CoFeN2 (P-4m2)

This crystal was derived from VFeN2 (P-4m2; itself made from FeN by substitution) by replacing V by Co.

How was it computed?
The geometry is from PBEsol (VASP, 520 eV cutoff) under symmetry constraints. Values from the machine-learned potential PET-OMat-S follow a separate relaxation.

Computing times, on virtual CPUs of a shared server
Method | k-points | One run
PBEsol (VASP) | 12×12×9 | 41 s on 1 CPU
r2SCAN (VASP) | 12×12×9 | 3.3 min on 1 CPU
PET-OMat-S | n/a | under 1 s on 1 CPU
One run is the wall time to compute the 4-atom cell from scratch, at fixed geometry with those k-points, plus any analysis of its bands, orbitals and charges, which differs between methods.

The properties listed below are for a state with no moment on Co or Fe. The Fermi velocity is from interpolated bands, which at times puts it 10 to 20% too low. The density of states is a broadened average over interpolated bands, and can be 20% or more from the value at the Fermi level itself.

Where are the atoms?
The crystal is tetragonal (P-4m2). Its primitive cell in extended XYZ format, in Å:
4
Lattice="2.957 0 0 0 0 2.957 0 -4.2093 0" pbc="T T T"
N 1.479 -3.131 0
N 0 -1.079 1.479
Co 0 0 0
Fe 1.479 -2.105 1.479

What does the calculation predict?
Property | PBEsol | PET-OMat-S
Formation energy (eV/atom) | −0.203 | −0.100
Volume per atom (Å³) | 9.20 | 9.51
Bulk modulus (GPa) | n/a | 259
Density of states at E_F (states/eV per atom) | 0.63 | n/a
Mean Fermi velocity (10⁵ m/s) | 3.4 | n/a

It has no band gap in PBEsol, and the states at the Fermi level are mainly Co d and Fe d. Local-orbital PBE in the program CP2K has no result, as it didn't converge within the allowed steps.

What is known of its stability?
At 0 K, PET-OMat-S finds it unstable, with imaginary vibration in a supercell of 32 atoms (down to 91i cm⁻¹).